Relaxed structures: InI

A uniaxial stress strained InI along [010]. Positive strain is tensile. The atoms and the rest of the lattice relaxed, so that the only stress is the imposed one.

InI (Cmcm), -1.6% uniaxial strain along [010], relaxed in r2SCAN (VASP):
{"group": "Cmcm", "cell": {"a": 4.902, "b": 12.679, "c": 4.826}, "sites": [["I", "4c", 0, 0.1455, 0.75], ["In", "4c", 0, 0.3978, 0.75]]}

InI (Cmcm), -1.6% uniaxial strain along [010], relaxed in PBEsol (VASP):
{"group": "Cmcm", "cell": {"a": 4.762, "b": 12.266, "c": 4.706}, "sites": [["I", "4c", 0, 0.1436, 0.75], ["In", "4c", 0, 0.4026, 0.75]]}

InI (Cmcm), -0.8% uniaxial strain along [010], relaxed in r2SCAN (VASP):
{"group": "Cmcm", "cell": {"a": 4.891, "b": 12.782, "c": 4.82}, "sites": [["I", "4c", 0, 0.1461, 0.75], ["In", "4c", 0, 0.3973, 0.75]]}

InI (Cmcm), -0.8% uniaxial strain along [010], relaxed in PBEsol (VASP):
{"group": "Cmcm", "cell": {"a": 4.752, "b": 12.366, "c": 4.697}, "sites": [["I", "4c", 0, 0.1443, 0.75], ["In", "4c", 0, 0.4024, 0.75]]}

InI (Cmcm), +0.8% uniaxial strain along [010], relaxed in r2SCAN (VASP):
{"group": "Cmcm", "cell": {"a": 4.871, "b": 12.989, "c": 4.814}, "sites": [["I", "4c", 0, 0.1472, 0.75], ["In", "4c", 0, 0.3961, 0.75]]}

InI (Cmcm), +0.8% uniaxial strain along [010], relaxed in PBEsol (VASP):
{"group": "Cmcm", "cell": {"a": 4.73, "b": 12.565, "c": 4.685}, "sites": [["I", "4c", 0, 0.1456, 0.75], ["In", "4c", 0, 0.4021, 0.75]]}

InI (Cmcm), +1.6% uniaxial strain along [010], relaxed in r2SCAN (VASP):
{"group": "Cmcm", "cell": {"a": 4.862, "b": 13.092, "c": 4.812}, "sites": [["I", "4c", 0, 0.1478, 0.75], ["In", "4c", 0, 0.3956, 0.75]]}

InI (Cmcm), +1.6% uniaxial strain along [010], relaxed in PBEsol (VASP):
{"group": "Cmcm", "cell": {"a": 4.721, "b": 12.665, "c": 4.678}, "sites": [["I", "4c", 0, 0.1463, 0.75], ["In", "4c", 0, 0.402, 0.75]]}

InI (Cmcm), +1.6% uniaxial strain along [010], other dimensions held, relaxed in r2SCAN (VASP):
{"group": "Cmcm", "cell": {"a": 4.881, "b": 13.092, "c": 4.817}, "sites": [["I", "4c", 0, 0.1476, 0.75], ["In", "4c", 0, 0.3952, 0.75]]}

InI (Cmcm), +1.6% uniaxial strain along [010], other dimensions held, relaxed in PBEsol (VASP):
{"group": "Cmcm", "cell": {"a": 4.742, "b": 12.665, "c": 4.69}, "sites": [["I", "4c", 0, 0.146, 0.75], ["In", "4c", 0, 0.4015, 0.75]]}
